GdAu6Si2 (P4/mmm)

This crystal was built from LaAu6Si2 (P4/mmm) by replacing La by Gd.

How was it computed?
We optimised the atoms and lattice with plane-wave PBEsol in our DFT code, keeping the symmetry. For comparison we relaxed it with the hybrid HSE06 (our DFT code) and the machine-learned potential SevenNet-l3i5.

Computing times, on virtual CPUs of a shared AMD EPYC server
Method | k-points | One run
PBEsol (our DFT code) | 8×8×4 | 2.4 min on 2 CPUs
r2SCAN (VASP) | 8×8×4 | not given
SCAN+rVV10 (VASP) | 8×8×4 | not given
HSE06 (our DFT code) | 8×8×4 | 3.7 min on 16 CPUs
SevenNet-l3i5 | n/a | under 1 s on 1 CPU
One run is the wall time to compute the 9-atom cell from scratch, at fixed geometry with those k-points, plus any analysis of its bands, orbitals and charges, which differs between methods.

PBEsol: Without U the 4f levels lie too near the Fermi level. HSE06: An open 4f shell can settle in one of several states, which need not be the lowest. HSE06 tends to make a metal's bands too wide and its moments too large, so a GGA is often nearer to measurement. The density of states is a broadened average over interpolated bands, and can be 20% or more from the value at the Fermi level itself. Bulk GdAu6Si2 was computed with parallel spins. At its relaxed geometry under PBEsol, the lower of two antiparallel starts ends within 15 meV per magnetic atom, so the true order is left open.

Where are the atoms?
The crystal is tetragonal (P4/mmm). Its primitive cell in POSCAR format:
GdAu6Si2
1.0
-4.2383 0 0
0 -4.2383 0
0 0 8.8419
Si Gd Au
2 1 6
Direct
0.5 0.5 0.1299
0.5 0.5 0.8701
0 0 0
0 0 0.5
0.5 0.5 0.5
0 0.5 0.2736
0 0.5 0.7264
0.5 0 0.2736
0.5 0 0.7264

What does the calculation predict?
Formation energy (eV/atom): PBEsol gives −0.395, HSE06 gives −0.350, SevenNet-l3i5 gives −0.311
Spin moment per atom (μB): PBEsol gives 0.77, HSE06 gives 0.79
Volume per atom (Å³): PBEsol gives 17.65, HSE06 gives 18.11, SevenNet-l3i5 gives 18.74
Density of states at E_F (states/eV per atom): PBEsol gives 0.36, HSE06 gives 0.28

It has no band gap in PBEsol. It has none in HSE06 either. With 10×10×5 k-points in place of 8×8×4, PBEsol gives a density of states at E_F of 0.39 states/eV per atom.

What is known of its stability?
At 0 K, SevenNet-l3i5 finds almost no stiffness against one strain.